Relaxed structures: ScCo2ZnGe2

In ScCo2ZnGe2, every Sc atom was replaced by Ti or Hf. Each began in the structure of ScCo2ZnGe2, and the atoms and the lattice relaxed within its symmetry.

ScCo2ZnGe2 (P-3m1), relaxed in LDA (VASP):
{"group": "P-3m1", "cell": {"a": 3.927, "c": 6.121}, "sites": [["Co", "2d", "1/3", "2/3", 0.3551], ["Ge", "2d", "1/3", "2/3", 0.7467], ["Sc", "1a", 0, 0, 0], ["Zn", "1b", 0, 0, 0.5]]}

ScCo2ZnGe2 (P-3m1), relaxed in vdW-DF2 (VASP):
{"group": "P-3m1", "cell": {"a": 4.111, "c": 6.455}, "sites": [["Co", "2d", "1/3", "2/3", 0.3545], ["Ge", "2d", "1/3", "2/3", 0.7497], ["Sc", "1a", 0, 0, 0], ["Zn", "1b", 0, 0, 0.5]]}

TiCo2ZnGe2 (P-3m1), relaxed in PBEsol (our DFT code):
{"group": "P-3m1", "cell": {"a": 3.937, "c": 5.836}, "sites": [["Co", "2d", "1/3", "2/3", 0.3468], ["Ge", "2d", "1/3", "2/3", 0.7663], ["Ti", "1a", 0, 0, 0], ["Zn", "1b", 0, 0, 0.5]]}

TiCo2ZnGe2 (P-3m1), relaxed in LDA (VASP):
{"group": "P-3m1", "cell": {"a": 3.9, "c": 5.792}, "sites": [["Co", "2d", "1/3", "2/3", 0.3473], ["Ge", "2d", "1/3", "2/3", 0.7667], ["Ti", "1a", 0, 0, 0], ["Zn", "1b", 0, 0, 0.5]]}

TiCo2ZnGe2 (P-3m1), relaxed in vdW-DF2 (VASP):
{"group": "P-3m1", "cell": {"a": 4.07, "c": 6.171}, "sites": [["Co", "2d", "1/3", "2/3", 0.3488], ["Ge", "2d", "1/3", "2/3", 0.7696], ["Ti", "1a", 0, 0, 0], ["Zn", "1b", 0, 0, 0.5]]}

HfCo2ZnGe2 (P-3m1), relaxed in PBEsol (our DFT code):
{"group": "P-3m1", "cell": {"a": 3.966, "c": 6.08}, "sites": [["Co", "2d", "1/3", "2/3", 0.3493], ["Ge", "2d", "1/3", "2/3", 0.7486], ["Hf", "1a", 0, 0, 0], ["Zn", "1b", 0, 0, 0.5]]}

HfCo2ZnGe2 (P-3m1), relaxed in LDA (VASP):
{"group": "P-3m1", "cell": {"a": 3.929, "c": 6.029}, "sites": [["Co", "2d", "1/3", "2/3", 0.3499], ["Ge", "2d", "1/3", "2/3", 0.7494], ["Hf", "1a", 0, 0, 0], ["Zn", "1b", 0, 0, 0.5]]}

HfCo2ZnGe2 (P-3m1), relaxed in vdW-DF2 (VASP):
{"group": "P-3m1", "cell": {"a": 4.113, "c": 6.333}, "sites": [["Co", "2d", "1/3", "2/3", 0.3488], ["Ge", "2d", "1/3", "2/3", 0.7543], ["Hf", "1a", 0, 0, 0], ["Zn", "1b", 0, 0, 0.5]]}

TiCo2ZnGe2 (P-3m1), held on the lattice of ScCo2ZnGe2, relaxed in r2SCAN (our DFT code):
{"group": "P-3m1", "cell": {"a": 3.972, "c": 6.273}, "sites": [["Co", "2d", "1/3", "2/3", 0.3567], ["Ge", "2d", "1/3", "2/3", 0.7577], ["Ti", "1a", 0, 0, 0], ["Zn", "1b", 0, 0, 0.5]]}

TiCo2ZnGe2 (P-3m1), held on the lattice of ScCo2ZnGe2, relaxed in PBEsol (our DFT code):
{"group": "P-3m1", "cell": {"a": 3.965, "c": 6.176}, "sites": [["Co", "2d", "1/3", "2/3", 0.353], ["Ge", "2d", "1/3", "2/3", 0.7599], ["Ti", "1a", 0, 0, 0], ["Zn", "1b", 0, 0, 0.5]]}

TiCo2ZnGe2 (P-3m1), held on the lattice of ScCo2ZnGe2, relaxed in LDA (VASP):
{"group": "P-3m1", "cell": {"a": 3.927, "c": 6.121}, "sites": [["Co", "2d", "1/3", "2/3", 0.3534], ["Ge", "2d", "1/3", "2/3", 0.7605], ["Ti", "1a", 0, 0, 0], ["Zn", "1b", 0, 0, 0.5]]}

TiCo2ZnGe2 (P-3m1), held on the lattice of ScCo2ZnGe2, relaxed in vdW-DF2 (VASP):
{"group": "P-3m1", "cell": {"a": 4.111, "c": 6.456}, "sites": [["Co", "2d", "1/3", "2/3", 0.3527], ["Ge", "2d", "1/3", "2/3", 0.7666], ["Ti", "1a", 0, 0, 0], ["Zn", "1b", 0, 0, 0.5]]}
